Computed properties of CaZnCdWO6 (R3)

This crystal was built from CaZn2TeO6 (R3) by replacing 50% of the Zn by Cd in an ordered pattern, then replacing Te by W.

Method
HSE06: hybrid DFT (VASP), gave the structure
r2SCAN: meta-GGA DFT (VASP), relaxed for itself
MACE-MPA-0: machine-learned potential, relaxed for itself
SCAN: meta-GGA DFT (VASP), at the HSE06 geometry

Computing times, on virtual CPUs of a shared Intel Xeon server
Method | k-points | One run
HSE06 (VASP) | 3×3×3 | 8.7 min on 6 CPUs
r2SCAN (VASP) | 5×5×5 | 6 min on 2 CPUs
SCAN (VASP) | 5×5×5 | 14 min on 1 CPU
LMBJ (VASP) | 5×5×5 | 17 min on 1 CPU
B3PW91 (VASP) | 3×3×3 | 4.3 min on 6 CPUs
HSE06+BSE (VASP) | 6×6×6 | 30 min on 16 CPUs
MACE-MPA-0 | n/a | under 1 s on 1 CPU
One run is the wall time to compute the 10-atom cell from scratch, at fixed geometry with those k-points, plus any analysis of its bands, orbitals and charges, which differs between methods. Semilocal runs correct the energies, forces and stresses of HSE06 (VASP) for a coarse k-mesh, and a single run's time leaves them out. The time of a method with +BSE in its name includes its semilocal bands and screening, but not the run whose gap it borrows.

An atom moved by 1.0 Å as the cell relaxed, so its bonds may not be those that it was built with. Spin-orbit coupling is left out of the properties listed below, though the crystal holds W. Optical values are for the mean permittivity over polarisations, from direct transitions, broadened by 0.1 eV or more, and lack excitons, local fields and phonons. They have a k-mesh of their own (10×10×10), which can leave them a few per cent off. For HSE06 they come from its own bands, often on a coarser mesh. The onset of absorption is not the band gap. In tests on known crystals, it was typically 23% too low in PBEsol and 8% too low in r2SCAN, but 9% too high with the hybrid HSE06. In tests on transparent crystals, the index at 589 nm was typically 11% too high in PBEsol and 6% too high in r2SCAN, and 3 or 4% off with the hybrid HSE06. The HSE06 k-mesh is coarse, which can put its gap about 0.05 eV off.

Structure
Trigonal, R3 (No. 146, hexagonal axes), with a = 5.456 Å, c = 14.729 Å
O 9b (0.0445, 0.3953, 0.0863), 9b (0.0235, 0.6306, 0.2387)
Ca 3a (0, 0, 0.0147)
Cd 3a (0, 0, 0.2941)
Zn 3a (0, 0, 0.7769)
W 3a (0, 0, 0.5085)

Ca has 6 O at 2.30 to 2.42 Å; Zn has 3 O at 1.95 Å; Cd has 6 O at 2.24 to 2.40 Å.

Properties
Property | Method and value
Band gap (eV) | HSE06 gives 4.39, r2SCAN gives 3.22, SCAN gives 3.25
Formation energy (eV/atom) | HSE06 gives −2.046, r2SCAN gives −2.226
Volume per atom (Å³) | HSE06 gives 12.66, r2SCAN gives 12.63, MACE-MPA-0 gives 13.22
Onset of strong absorption (10 per μm), in eV | HSE06 gives 4.65, r2SCAN gives 3.49, SCAN gives 3.53
Reflectance at 589 nm (%) | HSE06 gives 11.9, r2SCAN gives 15.6, SCAN gives 15.6
Refractive index at 589 nm | HSE06 gives 2.05, r2SCAN gives 2.31, SCAN gives 2.30

In HSE06 the gap is indirect. Excitons were added by the Bethe-Salpeter equation (HSE06+BSE, in VASP), on r2SCAN bands moved rigidly to the gap of HSE06. In tests, such excitons' binding energies lay 10 to 90% above those of published calculations. The ions are held still. In a polar crystal their screening weakens the real binding, at times severalfold if it is well under 1 eV. The equation's k-mesh and limited bands can put its refractive index 5% off, or 10% near the absorption edge. HSE06's gap is often 1 to 3 eV too narrow in a wide-gap crystal, and about 1 eV in a thin film, which puts the excitons too low by as much, and an index up to 15% too high. In HSE06+BSE, the lowest direct exciton's binding energy is 1.00 eV, the lowest bright exciton's energy is 3.54 eV, the onset of strong absorption is 3.87 eV and the mean refractive index at 589 nm is 2.22. The binding energy counts from the smallest direct gap, and that exciton is dark or weak.

Stability
At 0 K, PBEsol in the program VASP finds no imaginary vibration at the zone centre.